Crystal record: Ge4SSeTe2 (P-4m2)

Ge4SSeTe2 was built from Cd4SSeTe2 (P-4m2; itself made from Cd2SeTe by substitution) by replacing Cd by Ge.

How was it computed?
We optimised the atoms and lattice with plane-wave PBEsol in VASP, keeping the symmetry. For comparison we relaxed it with LDA (GPAW).

Computing times, on virtual CPUs of a shared Intel Xeon server
Method | k-points | One run
PBEsol (VASP) | 10×10×4 | not given
LDA (GPAW) | 10×10×4 | 2.3 min on 2 CPUs
r2SCAN (GPAW) | 10×10×4 | 2.4 min on 8 CPUs
HSE06 (VASP) | 5×5×2 | not given
One run is the wall time to compute the 8-atom cell from scratch, at fixed geometry with those k-points, plus any analysis of its bands, orbitals and charges, which differs between methods.

The cell's proportions changed by 81% as it relaxed. A machine-learned potential finds that this structure, once disturbed, distorts and gains at least 166 meV per atom. PBEsol: This metal's phonons change too much with the k-mesh or smearing to give. The formation energy's elemental references include the S8 molecule. The density of states is a broadened average over interpolated bands, and can be 20% or more from the value at the Fermi level itself.

Where are the atoms?
The crystal is tetragonal (P-4m2). Its primitive cell in fractional coordinates:
a, b, c = 5.028, 5.028, 7.796 Å; α, β, γ = 90°, 90°, 90°
S 0.5 0.5 0
Se 0.5 0.5 0.5
Ge 0.5 0 0.4013
Ge 0 0.5 0.0304
Ge 0.5 0 0.9696
Ge 0 0.5 0.5987
Te 0 0 0.2377
Te 0 0 0.7623

What is known of its stability?
The polar vibrations of monochalcogenides of Ge, Sn or Pb are sensitive to the pseudopotential, the basis and, with a narrow gap or none, the k-mesh. Under one functional, two programs can differ on them by tens of cm⁻¹, and even on whether the cell is stable, so a difference between methods needn't come from the functional. At 0 K, PBEsol finds it unstable, with imaginary vibration at the zone centre (down to 106i cm⁻¹). In PBEsol it is unstable against its elements.

What does the calculation predict?
Property | PBEsol | LDA
Formation energy (eV/atom) | 0.049 | 0.035
Volume per atom (Å³) | 24.64 | 23.75
Density of states at E_F (states/eV per atom) | 0.32 | 0.33

It has no band gap in PBEsol. The machine-learned potential SevenNet-l3i5 has no result, as it relaxes the crystal to another structure.